Relaxed structures: Pb2ZrTiO4S2

In Pb2ZrTiO4S2, one S atom in 6 (next to 1 Zr) was replaced by N or Br. All runs used one cell of 30 atoms, in which the atoms and the lattice relaxed.

N substituting for S (next to 1 Zr) in Pb2ZrTiO4S2 (I4mm), 1 in 6, relaxed in LDA (Quantum ESPRESSO):
{"group": "Fmm2", "cell": {"a": 7.785, "b": 23.329, "c": 10.483}, "sites": [["N", "4a", 0, 0, 0.8274], ["O", "8c", 0, 0.0803, 0.5981], ["O", "8c", 0, 0.0842, 0.0824], ["O", "8c", 0, 0.2473, 0.0959], ["O", "8d", 0.2439, 0, 0.5846], ["O", "16e", 0.2426, 0.1662, 0.0946], ["Pb", "8b", 0.25, 0.25, 0.2489], ["Pb", "16e", 0.2337, 0.0763, 0.7543], ["S", "4a", 0, 0, 0.3403], ["S", "8c", 0, 0.1627, 0.3258], ["S", "8c", 0, 0.1658, 0.8397], ["Ti", "4a", 0, 0, 0.5579], ["Ti", "8c", 0, 0.1631, 0.0626], ["Zr", "4a", 0, 0, 0.0216], ["Zr", "8c", 0, 0.1675, 0.5552]]}

Br substituting for S (next to 1 Zr) in Pb2ZrTiO4S2 (I4mm), 1 in 6, relaxed in LDA (Quantum ESPRESSO):
{"group": "Fmm2", "cell": {"a": 7.777, "b": 23.537, "c": 11.137}, "sites": [["Br", "4a", 0, 0, 0.8563], ["O", "8c", 0, 0.0822, 0.5889], ["O", "8c", 0, 0.0878, 0.0917], ["O", "8c", 0, 0.2483, 0.092], ["O", "8d", 0.2349, 0, 0.6012], ["O", "16e", 0.2438, 0.1673, 0.093], ["Pb", "8b", 0.25, 0.25, 0.2378], ["Pb", "16e", 0.2464, 0.0884, 0.7384], ["S", "4a", 0, 0, 0.3377], ["S", "8c", 0, 0.1668, 0.3289], ["S", "8c", 0, 0.168, 0.8459], ["Ti", "4a", 0, 0, 0.5489], ["Ti", "8c", 0, 0.1676, 0.0524], ["Zr", "4a", 0, 0, 0.0937], ["Zr", "8c", 0, 0.1668, 0.5447]]}
